Monoclinic LiNbF6 from first principles

LiNbF6 was modelled from LiVF6 (C2/m) by replacing V by Nb.

How was it computed?
Structure relaxed by r2SCAN in our DFT code. Also run on that structure: the hybrid HSE06 (our DFT code) and the hybrid DD-PBE0+SOC (our DFT code). Relaxed separately: PBEsol (our DFT code).

Computing times, on virtual CPUs of a shared AMD EPYC server
Method | k-points | One run
r2SCAN (our DFT code) | 6×6×6 | 32 s on 1 CPU
PBEsol (our DFT code) | 6×6×6 | 23 s on 1 CPU
TASK (VASP) | 6×6×6 | not given
HSE06 (our DFT code) | 4×4×4 | 43 s on 1 CPU
DD-PBE0+SOC (our DFT code) | 4×4×4 | 4 min on 2 CPUs
HSE06+BSE (VASP) | 5×5×5 | not given
One run is the wall time to compute the 8-atom cell from scratch, at fixed geometry with those k-points, plus any analysis of its bands, orbitals and charges, which differs between methods. One run of DD-PBE0+SOC (our DFT code) leaves out the run for its permittivity. The time of a method with +BSE in its name includes its semilocal bands and screening, but not the run whose gap it borrows.

DD-PBE0 is a dielectric-dependent global hybrid on PBE, whose share of exact exchange is 1/ε∞. By the cell's electronic permittivity in r2SCAN, 1/ε∞ is 46.9%.

Where are the atoms?
data_LiNbF6
_symmetry_space_group_name_H-M 'C2/m'
_symmetry_Int_Tables_number 12
_cell_length_a 9.297
_cell_length_b 5.528
_cell_length_c 5.355
_cell_angle_alpha 90
_cell_angle_beta 125.16
_cell_angle_gamma 90
loop_
_atom_site_label
_atom_site_fract_x
_atom_site_fract_y
_atom_site_fract_z
Li1 0 0 0
F1 0.2574 0 0.3462
F2 0.4559 0.2434 0.2125
Nb1 0 0.5 0.5

Li has 6 F at 2.00 to 2.01 Å; Nb has 6 F at 1.90 Å.

What is known of its stability?
At 0 K, r2SCAN finds a vibration that is very soft or unstable, though PBEsol finds no imaginary vibration at the zone centre.

What does the calculation predict?
Property | Method and value
Band gap (eV) | r2SCAN gives 5.99, HSE06 gives 7.46, PBEsol gives 5.47, DD-PBE0+SOC gives 10.81
Formation energy (eV/atom) | r2SCAN gives −3.380, PBEsol gives −3.157
Volume per atom (Å³) | r2SCAN gives 14.06, PBEsol gives 14.97
Mean static permittivity | r2SCAN gives 6.2, PBEsol gives 6.4
Bulk modulus (GPa) | PBEsol gives 10
Long-wavelength refractive index | r2SCAN gives 1.46, PBEsol gives 1.46
Shear modulus (GPa) | PBEsol gives 12

In r2SCAN the gap is direct; the valence edge is mainly F p; the conduction edge is mainly Nb d and F p. Excitons were added by the Bethe-Salpeter equation (HSE06+BSE, in VASP), on PBEsol bands moved rigidly to the gap of HSE06. In tests, such excitons' binding energies lay up to 35% above those of published calculations. The ions are held still. In a polar crystal their screening weakens the real binding, at times severalfold if it is well under 1 eV. The equation's k-mesh and limited bands can put its refractive index 5% off, or 10% near the absorption edge. HSE06's gap is often 1 to 3 eV too narrow in a wide-gap crystal, and about 1 eV in a thin film, which puts the excitons too low by as much, and an index up to 15% too high. In HSE06+BSE, the lowest direct exciton's binding energy is 3.82 eV, the lowest bright exciton's energy is 4.83 eV and the mean refractive index at 589 nm is 1.56. The binding energy counts from the smallest direct gap, and that exciton is dark or weak.

What has been measured?
A sample of this composition has been made, with a cell that fits R-3 (quoted by Mazej et al., 2007).